Relaxed structures: Sc3NiGa3Ge2

In Sc3NiGa3Ge2, every Ni atom was replaced by Ru or Pd. Each began in the structure of Sc3NiGa3Ge2, and the atoms and the lattice relaxed within its symmetry.

Sc3NiGa3Ge2 (P-62m), relaxed in BEEF-vdW (VASP):
{"group": "P-62m", "cell": {"a": 6.729, "c": 3.963}, "sites": [["Ga", "3g", 0, 0.2359, 0.5], ["Ge", "2d", "1/3", "2/3", 0.5], ["Ni", "1a", 0, 0, 0], ["Sc", "3f", 0, 0.5976, 0]]}

Sc3NiGa3Ge2 (P-62m), relaxed in HSE12s+SOC (our DFT code):
{"group": "P-62m", "cell": {"a": 6.657, "c": 3.947}, "sites": [["Ga", "3g", 0, 0.2346, 0.5], ["Ge", "2d", "1/3", "2/3", 0.5], ["Ni", "1a", 0, 0, 0], ["Sc", "3f", 0, 0.597, 0]]}

Sc3RuGa3Ge2 (P-62m), relaxed in LDA (VASP):
{"group": "P-62m", "cell": {"a": 6.546, "c": 4.005}, "sites": [["Ga", "3g", 0, 0.2387, 0.5], ["Ge", "2d", "1/3", "2/3", 0.5], ["Ru", "1a", 0, 0, 0], ["Sc", "3f", 0, 0.582, 0]]}

Sc3RuGa3Ge2 (P-62m), relaxed in LAK (VASP):
{"group": "P-62m", "cell": {"a": 6.707, "c": 4.132}, "sites": [["Ga", "3g", 0, 0.2375, 0.5], ["Ge", "2d", "1/3", "2/3", 0.5], ["Ru", "1a", 0, 0, 0], ["Sc", "3f", 0, 0.5785, 0]]}

Sc3RuGa3Ge2 (P-62m), relaxed in HSE06 (our DFT code):
{"group": "P-62m", "cell": {"a": 6.666, "c": 4.064}, "sites": [["Ga", "3g", 0, 0.2368, 0.5], ["Ge", "2d", "1/3", "2/3", 0.5], ["Ru", "1a", 0, 0, 0], ["Sc", "3f", 0, 0.5852, 0]]}

Sc3RuGa3Ge2 (P-62m), relaxed in HSE12s+SOC (our DFT code):
{"group": "P-62m", "cell": {"a": 6.668, "c": 4.061}, "sites": [["Ga", "3g", 0, 0.2366, 0.5], ["Ge", "2d", "1/3", "2/3", 0.5], ["Ru", "1a", 0, 0, 0], ["Sc", "3f", 0, 0.5864, 0]]}

Sc3PdGa3Ge2 (P-62m), relaxed in PBEsol (our DFT code):
{"group": "P-62m", "cell": {"a": 6.63, "c": 4.029}, "sites": [["Ga", "3g", 0, 0.2427, 0.5], ["Ge", "2d", "1/3", "2/3", 0.5], ["Pd", "1a", 0, 0, 0], ["Sc", "3f", 0, 0.5808, 0]]}

Sc3PdGa3Ge2 (P-62m), relaxed in LDA (VASP):
{"group": "P-62m", "cell": {"a": 6.563, "c": 3.988}, "sites": [["Ga", "3g", 0, 0.2434, 0.5], ["Ge", "2d", "1/3", "2/3", 0.5], ["Pd", "1a", 0, 0, 0], ["Sc", "3f", 0, 0.5805, 0]]}

Sc3PdGa3Ge2 (P-62m), relaxed in BEEF-vdW (VASP):
{"group": "P-62m", "cell": {"a": 6.75, "c": 4.095}, "sites": [["Ga", "3g", 0, 0.2436, 0.5], ["Ge", "2d", "1/3", "2/3", 0.5], ["Pd", "1a", 0, 0, 0], ["Sc", "3f", 0, 0.58, 0]]}

Sc3PdGa3Ge2 (P-62m), relaxed in LAK (VASP):
{"group": "P-62m", "cell": {"a": 6.725, "c": 4.136}, "sites": [["Ga", "3g", 0, 0.2416, 0.5], ["Ge", "2d", "1/3", "2/3", 0.5], ["Pd", "1a", 0, 0, 0], ["Sc", "3f", 0, 0.578, 0]]}

Sc3PdGa3Ge2 (P-62m), relaxed in HSE06 (our DFT code):
{"group": "P-62m", "cell": {"a": 6.671, "c": 4.073}, "sites": [["Ga", "3g", 0, 0.2419, 0.5], ["Ge", "2d", "1/3", "2/3", 0.5], ["Pd", "1a", 0, 0, 0], ["Sc", "3f", 0, 0.5809, 0]]}

Sc3PdGa3Ge2 (P-62m), relaxed in HSE12s+SOC (our DFT code):
{"group": "P-62m", "cell": {"a": 6.671, "c": 4.076}, "sites": [["Ga", "3g", 0, 0.2416, 0.5], ["Ge", "2d", "1/3", "2/3", 0.5], ["Pd", "1a", 0, 0, 0], ["Sc", "3f", 0, 0.5811, 0]]}
